Relaxed structures: Pb3S2Te

In Pb3S2Te, a fraction x of the S atoms was replaced by Se. Every composition used one cell of 12 atoms with 4 of these sites, and the atoms and the lattice relaxed.

Pb6SeS3Te2 (C2), relaxed in PBEsol (Quantum ESPRESSO):
{"group": "C2", "cell": {"a": 7.519, "b": 12.956, "c": 7.517, "beta": 110.01}, "sites": [["Pb", "4c", 0.2444, 0.933, 0.2531], ["Pb", "4c", 0.2446, 0.7463, 0.745], ["Pb", "4c", 0.2451, 0.0702, 0.7478], ["S", "2a", 0, 0.0884, 0], ["S", "2b", 0, 0.5854, 0.5], ["S", "2b", 0, 0.9124, 0.5], ["Se", "2a", 0, 0.4114, 0], ["Te", "2a", 0, 0.7498, 0], ["Te", "2b", 0, 0.2534, 0.5]]}

Pb6SeS3Te2 (C2), relaxed in r2SCAN (VASP):
{"group": "C2", "cell": {"a": 7.624, "b": 13.138, "c": 7.622, "beta": 110.03}, "sites": [["Pb", "4c", 0.2445, 0.7469, 0.7449], ["Pb", "4c", 0.2451, 0.0705, 0.7492], ["Pb", "4c", 0.2453, 0.933, 0.2538], ["S", "2a", 0, 0.0872, 0], ["S", "2b", 0, 0.585, 0.5], ["S", "2b", 0, 0.9128, 0.5], ["Se", "2a", 0, 0.412, 0], ["Te", "2a", 0, 0.7496, 0], ["Te", "2b", 0, 0.2526, 0.5]]}

Pb3SeSTe (C2/c), relaxed in PBEsol (Quantum ESPRESSO):
{"group": "C2/c", "cell": {"a": 7.552, "b": 13.03, "c": 7.55, "beta": 109.87}, "sites": [["Pb", "4d", 0.25, 0.25, 0.5], ["Pb", "8f", 0.2394, 0.0703, 0], ["S", "4e", 0, 0.0883, 0.25], ["Se", "4e", 0, 0.4141, 0.25], ["Te", "4e", 0, 0.2537, 0.75]]}

Pb6Se3STe2 (C2), relaxed in PBEsol (Quantum ESPRESSO):
{"group": "C2", "cell": {"a": 7.588, "b": 13.098, "c": 7.588, "beta": 109.78}, "sites": [["Pb", "4c", 0.2439, 0.5733, 0.2525], ["Pb", "4c", 0.2447, 0.7464, 0.7452], ["Pb", "4c", 0.2453, 0.43, 0.7467], ["S", "2b", 0, 0.5861, 0.5], ["Se", "2a", 0, 0.0867, 0], ["Se", "2a", 0, 0.4108, 0], ["Se", "2b", 0, 0.9142, 0.5], ["Te", "2a", 0, 0.7533, 0], ["Te", "2b", 0, 0.2496, 0.5]]}

Pb6Se3STe2 (C2), relaxed in r2SCAN (VASP):
{"group": "C2", "cell": {"a": 7.695, "b": 13.286, "c": 7.694, "beta": 109.81}, "sites": [["Pb", "4c", 0.2444, 0.7451, 0.7448], ["Pb", "4c", 0.2446, 0.5724, 0.253], ["Pb", "4c", 0.2459, 0.4289, 0.748], ["S", "2b", 0, 0.587, 0.5], ["Se", "2a", 0, 0.0872, 0], ["Se", "2a", 0, 0.413, 0], ["Se", "2b", 0, 0.9154, 0.5], ["Te", "2a", 0, 0.7538, 0], ["Te", "2b", 0, 0.2508, 0.5]]}

Pb3Se2Te (C2/m), relaxed in HSE06 (VASP):
{"group": "C2/m", "cell": {"a": 7.712, "b": 13.336, "c": 4.437, "beta": 125.1}, "sites": [["Pb", "2a", 0, 0, 0], ["Pb", "4g", 0, 0.3233, 0], ["Se", "4h", 0, 0.1639, 0.5], ["Te", "2d", 0, 0.5, 0.5]]}

Pb3Se2Te (started in C2/m), relaxed in PBEsol (Quantum ESPRESSO):
{"group": "Immm", "cell": {"a": 4.39, "b": 6.233, "c": 13.169}, "sites": [["Pb", "2a", 0, 0, 0], ["Pb", "4i", 0, 0, 0.3232], ["Se", "4j", 0, 0.5, 0.3366], ["Te", "2d", 0, 0.5, 0]]}
